Relaxed structures: MgIn2GaSn2

In MgIn2GaSn2, every Ga atom was replaced by Al, Si or Zn. Each began in the structure of MgIn2GaSn2, and the atoms and the lattice relaxed within its symmetry.

MgIn2GaSn2 (Ibam), relaxed in PBEsol:
{"group": "Ibam", "cell": {"a": 6.394, "b": 14.49, "c": 6.394}, "sites": [["Ga", "4b", 0, 0.5, 0.25], ["In", "8j", 0.2404, 0.1621, 0], ["Mg", "4a", 0, 0, 0.25], ["Sn", "8j", 0.2347, 0.368, 0]]}

MgIn2GaSn2 (Ibam), relaxed in r2SCAN+D3(BJ):
{"group": "Ibam", "cell": {"a": 6.446, "b": 14.317, "c": 6.438}, "sites": [["Ga", "4b", 0, 0.5, 0.25], ["In", "8j", 0.2375, 0.1632, 0.5], ["Mg", "4a", 0, 0, 0.25], ["Sn", "8j", 0.2326, 0.3706, 0.5]]}

MgIn2AlSn2 (Ibam), relaxed in PBEsol:
{"group": "Ibam", "cell": {"a": 6.468, "b": 14.174, "c": 6.437}, "sites": [["Al", "4b", 0, 0.5, 0.25], ["In", "8j", 0.2406, 0.1598, 0], ["Mg", "4a", 0, 0, 0.25], ["Sn", "8j", 0.2325, 0.3696, 0]]}

MgIn2SiSn2 (Ibam), unstable to distortion according to a learned potential, relaxed in PBEsol:
{"group": "Ibam", "cell": {"a": 6.365, "b": 14.235, "c": 6.525}, "sites": [["In", "8j", 0.2336, 0.1621, 0.5], ["Mg", "4a", 0, 0, 0.25], ["Si", "4b", 0, 0.5, 0.25], ["Sn", "8j", 0.2186, 0.3738, 0.5]]}

MgIn2ZnSn2 (Ibam), relaxed in PBEsol:
{"group": "Ibam", "cell": {"a": 6.12, "b": 14.614, "c": 6.467}, "sites": [["In", "8j", 0.2312, 0.1666, 0], ["Mg", "4a", 0, 0, 0.25], ["Sn", "8j", 0.2236, 0.3713, 0], ["Zn", "4b", 0, 0.5, 0.25]]}

MgIn2ZnSn2 (Ibam), relaxed in r2SCAN+D3(BJ):
{"group": "Ibam", "cell": {"a": 6.158, "b": 14.402, "c": 6.499}, "sites": [["In", "8j", 0.2357, 0.1652, 0], ["Mg", "4a", 0, 0, 0.25], ["Sn", "8j", 0.2273, 0.3716, 0], ["Zn", "4b", 0, 0.5, 0.25]]}

MgIn2SiSn2 (Ibam), held on the lattice of MgIn2GaSn2, relaxed in r2SCAN:
{"group": "Ibam", "cell": {"a": 6.508, "b": 14.398, "c": 6.492}, "sites": [["In", "8j", 0.2326, 0.1653, 0], ["Mg", "4a", 0, 0, 0.25], ["Si", "4b", 0, 0.5, 0.25], ["Sn", "8j", 0.215, 0.3778, 0]]}

MgIn2SiSn2 (Ibam), held on the lattice of MgIn2GaSn2, relaxed in PBEsol:
{"group": "Ibam", "cell": {"a": 6.394, "b": 14.49, "c": 6.395}, "sites": [["In", "8j", 0.2343, 0.1639, 0], ["Mg", "4a", 0, 0, 0.25], ["Si", "4b", 0, 0.5, 0.25], ["Sn", "8j", 0.2197, 0.3742, 0]]}
